Sr4Ni3Sb (Pmm2)

Sr4Ni3Sb was derived from Sr4Pt3P (Pmm2) by replacing Pt by Ni, then replacing P by Sb.

The geometry is from r2SCAN (our DFT code, 500 eV cutoff) under symmetry constraints. Values from the hybrid HSE06 (our DFT code) and PBEsol (our DFT code) follow a separate relaxation.

Computing times, on virtual CPUs of a shared AMD EPYC server
Method | k-points | One run
r2SCAN (our DFT code) | 8×8×3 | 2 min on 1 CPU
r2SCAN (VASP) | 8×8×3 | not given
PBEsol (our DFT code) | 8×8×3 | 76 s on 1 CPU
MS1 (VASP) | 8×8×3 | not given
r2SCAN+rVV10 (our DFT code) | 8×8×3 | 81 s on 1 CPU
HISS+SOC (our DFT code) | 7×7×3 | 8.1 min on 16 CPUs
HSE06 (our DFT code) | 7×7×3 | 66 s on 6 CPUs
PBEsol+DMFT (w2dynamics) | 8×8×4 | not given
One run is the wall time to compute the 8-atom cell from scratch, at fixed geometry with those k-points, plus any analysis of its bands, orbitals and charges, which differs between methods. DMFT's k-points and times are for primitive cells, which can have fewer atoms, and one run covers its bands and all the iterations of its loop.

The properties listed below are for a state with no moment on Ni. HSE06 tends to make a metal's bands too wide and its moments too large, so a GGA is often nearer to measurement. The density of states is a broadened average over interpolated bands, and can be 20% or more from the value at the Fermi level itself.

The crystal is orthorhombic (Pmm2). Its primitive cell in JSON:
{"lattice_angstrom": [[4.396, 0.0, 0.0], [0.0, 4.6546, 0.0], [0.0, 0.0, 10.9361]], "species": ["Sb", "Sr", "Sr", "Sr", "Sr", "Ni", "Ni", "Ni"], "fractional": [[0.5, 0.5, 0.9114], [0.0, 0.0, 0.0034], [0.0, 0.5, 0.4953], [0.5, 0.0, 0.6979], [0.5, 0.5, 0.2262], [0.0, 0.0, 0.3233], [0.0, 0.5, 0.7995], [0.5, 0.0, 0.3921]]}

Formation energy (eV/atom): r2SCAN gives −0.247, HSE06 gives −0.250, PBEsol gives −0.227
Volume per atom (Å³): r2SCAN gives 27.97, HSE06 gives 28.27, PBEsol gives 26.88
Bulk modulus (GPa): PBEsol gives 38
Density of states at E_F (states/eV per atom): r2SCAN gives 0.57, HSE06 gives 0.33, PBEsol gives 0.64
Shear modulus (GPa): PBEsol gives 19
Debye temperature from elasticity (K): PBEsol gives 215

It has no band gap in r2SCAN. It has none in HISS+SOC or HSE06 either. Dynamical mean-field theory (PBEsol+DMFT in w2dynamics; U = 8.5 eV and J = 0.93 eV on Ni d; a static U of 2 eV on Sb p) describes the paramagnet at 600 K. Such results depend on U and J, and some true Mott insulators stay metals. The paramagnet is a Fermi liquid. It has a mass enhancement of 1.4 and no large unscreened d moment.

At 0 K, PBEsol finds no imaginary vibration at the zone centre.